Relaxed structures: BaPt2P3

In BaPt2P3, one Pt atom in 8 (site 1 of 3) was replaced by Co, Pd or Ir. All runs used one cell of 24 atoms, in which the atoms and the lattice relaxed.

BaPt2P3 (P21/c), relaxed in r2SCAN (VASP):
{"group": "P2_1/c", "cell": {"a": 8.363, "b": 5.797, "c": 11.696, "beta": 106.84}, "sites": [["Ba", "4e", 0.2407, 0.0864, 0.3522], ["P", "4e", 0.069, 0.1203, 0.5699], ["P", "4e", 0.2758, 0.6155, 0.583], ["P", "4e", 0.4548, 0.1518, 0.1745], ["Pt", "2a", 0, 0, 0], ["Pt", "2b", 0.5, 0, 0], ["Pt", "4e", 0.3384, 0.5159, 0.1613]]}

Co substituting for Pt (site 1 of 3) in BaPt2P3 (P21/c), 1 in 8, spin-polarized, relaxed in r2SCAN (VASP):
24
Lattice="0.0081 -5.7677 -0.012 -8.2722 0.0116 -0.0062 3.3785 -0.0282 -11.2698" pbc="T T T"
P -4.558 -2.209 -10.492
P -2.877 -5.112 -10.333
Ba 0.87 -3.401 -9.634
Pt -2.632 -2.986 -9.441
P -1.696 -0.887 -9.29
P -1.468 -3.755 -7.587
Pt -0.547 -0.102 -7.44
Ba -4.086 -0.397 -7.332
P -0.214 -2.246 -6.57
P 1.298 -4.987 -6.306
Pt -2.443 -2.892 -5.644
Co 1.693 -2.898 -5.641
P -6.184 -0.798 -4.982
P -4.671 -3.538 -4.718
Ba -0.8 -5.387 -3.956
Pt -4.339 -5.682 -3.848
P -3.418 -2.029 -3.701
P -3.189 -4.898 -1.998
Pt -2.253 -2.798 -1.847
Ba -5.755 -2.383 -1.654
P -2.008 -0.672 -0.955
P -0.327 -3.576 -0.796
Pt -4.136 0.006 -0.003
Pt 0 0 0

Co substituting for Pt (site 1 of 3) in BaPt2P3 (P21/c), 1 in 8, spin-polarized, relaxed in PBEsol (VASP):
24
Lattice="0.0011 -5.7283 0.0044 -8.2353 0.0017 -0.0108 3.3571 0.0078 -11.144" pbc="T T T"
P -4.544 -2.163 -10.366
P -2.878 -5.053 -10.211
Ba 0.854 -3.296 -9.506
Pt -2.63 -2.944 -9.326
P -1.68 -0.869 -9.179
P -1.456 -3.715 -7.499
Pt -0.523 -0.081 -7.351
Ba -4.031 -0.304 -7.261
P -0.192 -2.207 -6.469
P 1.255 -4.9 -6.158
Pt -2.439 -2.859 -5.575
Co 1.679 -2.86 -5.57
P -6.132 -0.819 -4.992
P -4.685 -3.512 -4.682
Ba -0.846 -5.415 -3.889
Pt -4.354 -5.638 -3.799
P -3.421 -2.004 -3.652
P -3.198 -4.85 -1.972
Pt -2.247 -2.775 -1.824
Ba -5.731 -2.423 -1.645
P -1.999 -0.666 -0.939
P -0.334 -3.556 -0.784
Pt -4.118 0.001 -0.005
Pt 0 0 0

Pd substituting for Pt (site 1 of 3) in BaPt2P3 (P21/c), 1 in 8, relaxed in r2SCAN (VASP):
24
Lattice="-0.0246 -5.794 0.0169 -8.3918 -0.0358 -0.0168 3.4142 0.0474 -11.1637" pbc="T T T"
P -4.651 -2.189 -10.389
P -2.972 -5.113 -10.241
Ba 0.876 -3.365 -9.508
Pt -2.704 -2.975 -9.37
P -1.761 -0.87 -9.232
P -1.528 -3.764 -7.535
Pt -0.581 -0.082 -7.398
Ba -4.138 -0.434 -7.236
P -0.347 -2.218 -6.502
P 1.336 -5.086 -6.353
Pt -2.501 -2.891 -5.582
Pd 1.695 -2.873 -5.573
P -6.338 -0.697 -4.811
P -4.655 -3.565 -4.662
Ba -0.865 -5.349 -3.928
Pt -4.421 -5.7 -3.765
P -3.474 -2.019 -3.629
P -3.241 -4.912 -1.931
Pt -2.298 -2.807 -1.793
Ba -5.878 -2.418 -1.656
P -2.03 -0.67 -0.922
P -0.352 -3.594 -0.774
Pt -4.196 -0.018 -0.008
Pt 0 0 0

Pd substituting for Pt (site 1 of 3) in BaPt2P3 (P21/c), 1 in 8, relaxed in PBEsol (VASP):
24
Lattice="-0.0284 -5.7653 0.0206 -8.3283 -0.0415 -0.0451 3.3505 0.0571 -11.0619" pbc="T T T"
P -4.665 -2.17 -10.306
P -2.998 -5.084 -10.159
Ba 0.827 -3.351 -9.438
Pt -2.727 -2.961 -9.296
P -1.774 -0.877 -9.157
P -1.546 -3.756 -7.484
Pt -0.588 -0.084 -7.346
Ba -4.117 -0.432 -7.178
P -0.354 -2.204 -6.451
P 1.31 -5.049 -6.302
Pt -2.503 -2.875 -5.543
Pd 1.661 -2.854 -5.521
P -6.316 -0.701 -4.784
P -4.652 -3.545 -4.635
Ba -0.889 -5.317 -3.909
Pt -4.418 -5.666 -3.741
P -3.46 -1.993 -3.602
P -3.232 -4.872 -1.93
Pt -2.279 -2.788 -1.79
Ba -5.833 -2.399 -1.648
P -2.008 -0.666 -0.927
P -0.341 -3.58 -0.781
Pt -4.164 -0.021 -0.023
Pt 0 0 0

Ir substituting for Pt (site 1 of 3) in BaPt2P3 (P21/c), 1 in 8, relaxed in r2SCAN (VASP):
24
Lattice="-0.0242 -5.8001 0.0465 -8.3998 -0.0349 0.0095 3.4525 0.1037 -11.1619" pbc="T T T"
P -4.605 -2.127 -10.363
P -2.931 -5.06 -10.205
Ba 0.918 -3.228 -9.444
Pt -2.661 -2.918 -9.348
P -1.724 -0.811 -9.215
P -1.494 -3.703 -7.507
Pt -0.546 -0.031 -7.385
Ba -4.107 -0.335 -7.269
P -0.3 -2.165 -6.474
P 1.245 -4.993 -6.155
Pt -2.486 -2.866 -5.553
Ir 1.714 -2.848 -5.558
P -6.217 -0.738 -4.951
P -4.672 -3.566 -4.632
Ba -0.865 -5.396 -3.837
Pt -4.426 -5.701 -3.721
P -3.477 -2.028 -3.599
P -3.247 -4.921 -1.891
Pt -2.311 -2.813 -1.757
Ba -5.89 -2.504 -1.662
P -2.04 -0.672 -0.901
P -0.367 -3.604 -0.743
Pt -4.2 -0.017 0.005
Pt 0 0 0

Ir substituting for Pt (site 1 of 3) in BaPt2P3 (P21/c), 1 in 8, relaxed in PBEsol (VASP):
24
Lattice="-0.0088 -5.7757 0.0247 -8.3368 -0.0129 -0.0261 3.3794 0.0534 -11.0536" pbc="T T T"
P -4.607 -2.14 -10.307
P -2.948 -5.068 -10.144
Ba 0.863 -3.246 -9.381
Pt -2.69 -2.943 -9.279
P -1.752 -0.852 -9.135
P -1.51 -3.734 -7.465
Pt -0.568 -0.063 -7.329
Ba -4.11 -0.386 -7.207
P -0.305 -2.186 -6.437
P 1.246 -4.998 -6.152
Pt -2.483 -2.868 -5.527
Ir 1.685 -2.861 -5.514
P -6.212 -0.737 -4.903
P -4.662 -3.55 -4.618
Ba -0.856 -5.349 -3.848
Pt -4.398 -5.672 -3.726
P -3.456 -2.001 -3.59
P -3.214 -4.883 -1.92
Pt -2.277 -2.793 -1.776
Ba -5.829 -2.49 -1.674
P -2.019 -0.668 -0.911
P -0.36 -3.595 -0.748
Pt -4.168 -0.006 -0.013
Pt 0 0 0
